Relaxed structures: LaBO3

Hydrostatic pressure was applied to LaBO3. The atoms and the lattice relaxed at each pressure.

LaBO3 (Pnma), at 1.5 GPa, relaxed in PBEsol:
{"group": "Pnma", "cell": {"a": 5.754, "b": 5.07, "c": 8.194}, "sites": [["B", "4c", 0.0852, 0.75, 0.2603], ["La", "4c", 0.2437, 0.75, 0.9156], ["O", "4c", 0.0995, 0.75, 0.4274], ["O", "8d", 0.0899, 0.5159, 0.1753]]}

LaBO3 (Pnma), at 3 GPa, relaxed in PBEsol:
{"group": "Pnma", "cell": {"a": 5.706, "b": 5.056, "c": 8.179}, "sites": [["B", "4c", 0.087, 0.75, 0.2602], ["La", "4c", 0.2438, 0.75, 0.9157], ["O", "4c", 0.1018, 0.75, 0.4275], ["O", "8d", 0.0918, 0.5155, 0.1751]]}

LaBO3 (Pnma), at 6 GPa, relaxed in PBEsol:
{"group": "Pnma", "cell": {"a": 5.607, "b": 5.031, "c": 8.161}, "sites": [["B", "4c", 0.0909, 0.75, 0.2597], ["La", "4c", 0.244, 0.75, 0.9157], ["O", "4c", 0.1063, 0.75, 0.4271], ["O", "8d", 0.096, 0.5149, 0.1745]]}
